Relaxed structures: CdBiS2Br

In CdBiS2Br, a fraction x of the Br atoms was replaced by I. Every composition used one cell of 10 atoms with 2 of these sites, and the atoms and the lattice relaxed.

Cd2Bi2S4IBr (Cm), relaxed in PBEsol (VASP):
{"group": "Cm", "cell": {"a": 13.064, "b": 4.039, "c": 9.564, "beta": 92.39}, "sites": [["Bi", "2a", 0.2171, 0.5, 0.3043], ["Bi", "2a", 0.2809, 0, 0.6897], ["Br", "2a", 0.3637, 0, 0.0764], ["Cd", "2a", 0.4938, 0.5, 0.002], ["Cd", "2a", 0.4989, 0.5, 0.4999], ["I", "2a", 0.1475, 0.5, 0.931], ["S", "2a", 0.0798, 0, 0.259], ["S", "2a", 0.1445, 0.5, 0.5545], ["S", "2a", 0.3558, 0, 0.4414], ["S", "2a", 0.4181, 0.5, 0.7419]]}

CdBiS2I (C2/m), relaxed in PBEsol (VASP):
{"group": "C2/m", "cell": {"a": 13.236, "b": 4.081, "c": 9.679, "beta": 92.93}, "sites": [["Bi", "4i", 0.2152, 0.5, 0.3124], ["Cd", "2a", 0, 0, 0], ["Cd", "2c", 0, 0, 0.5], ["I", "4i", 0.1425, 0.5, 0.9239], ["S", "4i", 0.0809, 0, 0.2626], ["S", "4i", 0.1447, 0.5, 0.5577]]}
